Orthorhombic WCrSiN from first principles

This crystal was derived from WMoSiN (Pmm2; itself made from Mo2CN by substitution) by replacing Mo by Cr.

PBE: plane-wave DFT (Quantum ESPRESSO), gave the structure
SevenNet-0: machine-learned potential, relaxed for itself
r2SCAN+rVV10: meta-GGA DFT (VASP), at the PBE geometry
LDA: plane-wave DFT (VASP), relaxed for itself

Computing times, on virtual CPUs of a shared server
Method | k-points | One run
PBE (Quantum ESPRESSO) | 14×14×7 | 3.1 min on 6 CPUs
LDA (VASP) | 14×14×7 | not given
r2SCAN+rVV10 (VASP) | 14×14×7 | not given
SevenNet-0 | n/a | under 1 s on 1 CPU
One run is the wall time to compute the 4-atom cell from scratch, at fixed geometry with those k-points, plus any analysis of its bands, orbitals and charges, which differs between methods.

The density of states is a broadened average over interpolated bands, and can be 20% or more from the value at the Fermi level itself. The Fermi velocity is from interpolated bands, which at times puts it 10 to 20% too low. The spins were started parallel, and another order may lie lower.

The crystal is orthorhombic, Pmm2 (No. 25), with a = 2.754 Å, b = 2.907 Å, c = 5.934 Å. Its sites are N 1b (0, 1/2, 0.486); Si 1a (0, 0, 0.996); Cr 1d (1/2, 1/2, 0.234); W 1c (1/2, 0, 0.617).

Property | Method and value
Formation energy (eV/atom) | PBE gives −0.145, SevenNet-0 gives −0.206, LDA gives −0.393
Spin moment per atom (μB) | PBE gives 0.08, r2SCAN+rVV10 gives 0.35, LDA gives 0.00
Volume per atom (Å³) | PBE gives 11.88, SevenNet-0 gives 12.08, LDA gives 11.40
Density of states at E_F (states/eV per atom) | PBE gives 0.55, r2SCAN+rVV10 gives 0.47, LDA gives 0.55
Mean Fermi velocity (10⁵ m/s) | PBE gives 2.7, r2SCAN+rVV10 gives 2.9, LDA gives 2.7

It has no band gap in PBE, and the states at the Fermi level are mainly Cr d.

At 0 K, SevenNet-0 finds almost no stiffness against one strain.